Relaxed structures: NbWSnS6

Sheets with different numbers of layers were taken from layered NbWSnS6, stacked as in the bulk. Each sheet stands free in vacuum, and its atoms and in-plane lattice relaxed.

NbWSnS6 (Cm), relaxed in rVV10:
{"group": "Cm", "cell": {"a": 12.406, "b": 3.4, "c": 10.022, "beta": 117.16}, "sites": [["Nb", "2a", 0.492, 0.5, 0.9846], ["S", "2a", 0.0597, 0.5, 0.8563], ["S", "2a", 0.1808, 0.5, 0.6092], ["S", "2a", 0.2169, 0, 0.1678], ["S", "2a", 0.3286, 0, 0.9175], ["S", "2a", 0.4034, 0.5, 0.5492], ["S", "2a", 0.4838, 0.5, 0.2333], ["Sn", "2a", 0.1641, 0.5, 0.3272], ["W", "2a", 0.3454, 0, 0.6862]]}

NbWSnS6 (Cm), relaxed in r2SCAN+D3(BJ)-ATM:
{"group": "Cm", "cell": {"a": 12.507, "b": 3.356, "c": 9.95, "beta": 118.75}, "sites": [["Nb", "2a", 0.492, 0.5, 0.9835], ["S", "2a", 0.0569, 0.5, 0.8567], ["S", "2a", 0.18, 0.5, 0.6038], ["S", "2a", 0.2177, 0, 0.1742], ["S", "2a", 0.3306, 0, 0.9162], ["S", "2a", 0.3974, 0.5, 0.5468], ["S", "2a", 0.4909, 0.5, 0.2372], ["Sn", "2a", 0.1662, 0.5, 0.3281], ["W", "2a", 0.3431, 0, 0.6848]]}

A sheet of NbWSnS6 (Cm), 1 layer, relaxed in r2SCAN+D3(BJ):
9
Lattice="8.9983 -0.0193 0 -0.619 3.2991 0 0 0 16.2441" pbc="T T F"
S 0.418 1.786 6.518
S 6.33 2.895 6.534
S 3.935 0.738 6.595
Sn 1.79 0.336 8.113
Nb 7.485 1.404 8.113
W 4.577 2.566 8.113
S 3.935 0.738 9.63
S 0.418 1.786 9.708
S 6.33 2.895 9.691

A sheet of NbWSnS6 (Cm), 1 layer, relaxed in rVV10:
9
Lattice="9.2046 -0.002 0 -0.6268 3.3405 0 0 0 16.2441" pbc="T T F"
S 0.383 1.801 6.489
S 6.485 2.946 6.516
S 4.064 0.763 6.572
Sn 1.819 0.341 8.113
Nb 7.669 1.439 8.113
W 4.702 2.611 8.113
S 4.064 0.763 9.654
S 0.383 1.801 9.737
S 6.485 2.946 9.71

A sheet of NbWSnS6 (Cm), 1 layer, relaxed in r2SCAN+D3(BJ)-ATM:
9
Lattice="9.0008 -0.0193 0 -0.6192 3.3002 0 0 0 16.2441" pbc="T T F"
S 0.417 1.786 6.519
S 6.332 2.896 6.535
S 3.937 0.739 6.596
Sn 1.791 0.336 8.113
Nb 7.486 1.405 8.113
W 4.578 2.567 8.113
S 3.937 0.739 9.63
S 0.417 1.786 9.707
S 6.332 2.896 9.691

A sheet of NbWSnS6 (Cm), 2 layers, relaxed in r2SCAN+D3(BJ):
18
Lattice="8.9953 -0.0185 0 -0.6186 3.2966 0 0 0 22.3431" pbc="T T F"
S 0.381 1.778 6.482
S 6.3 2.888 6.536
S 3.922 0.736 6.604
Sn 1.769 0.332 8.063
Nb 7.465 1.401 8.111
W 4.56 2.562 8.134
S 3.913 0.734 9.636
S 0.422 1.786 9.673
S 6.323 2.893 9.694
S 5.6 1.051 12.636
S 8.066 3.22 12.646
S 2.576 2.19 12.691
W 3.838 0.72 14.199
Sn 0.437 1.788 14.246
Nb 6.123 2.855 14.22
S 2.581 2.191 15.726
S 5.58 1.047 15.795
S 8.046 3.216 15.831

A sheet of NbWSnS6 (Cm), 2 layers, relaxed in rVV10:
18
Lattice="9.2129 -0.0006 0 -0.6268 3.3408 0 0 0 22.3431" pbc="T T F"
S 0.341 1.793 6.446
S 6.461 2.942 6.527
S 4.064 0.763 6.598
Sn 1.803 0.338 8.044
Nb 7.665 1.438 8.115
W 4.699 2.611 8.159
S 4.054 0.761 9.677
S 0.404 1.805 9.697
S 6.502 2.949 9.721
S 5.744 1.078 12.608
S 2.676 2.231 12.646
S 8.225 3.273 12.626
W 3.942 0.74 14.173
Nb 6.28 2.908 14.218
Sn 0.43 1.81 14.267
S 2.679 2.232 15.73
S 5.703 1.07 15.805
S 8.18 3.264 15.869

A sheet of NbWSnS6 (Cm), 2 layers, relaxed in r2SCAN+D3(BJ)-ATM:
18
Lattice="9.0025 -0.0185 0 -0.619 3.2991 0 0 0 22.3431" pbc="T T F"
S 0.377 1.778 6.457
S 6.301 2.89 6.513
S 3.923 0.736 6.582
Sn 1.767 0.331 8.038
Nb 7.468 1.401 8.087
W 4.561 2.563 8.112
S 3.915 0.735 9.613
S 0.42 1.786 9.648
S 6.326 2.895 9.67
S 5.607 1.052 12.66
S 2.582 2.192 12.716
S 8.075 3.223 12.669
W 3.844 0.721 14.224
Nb 6.131 2.858 14.244
Sn 0.439 1.79 14.27
S 5.587 1.048 15.818
S 2.587 2.193 15.75
S 8.054 3.219 15.854
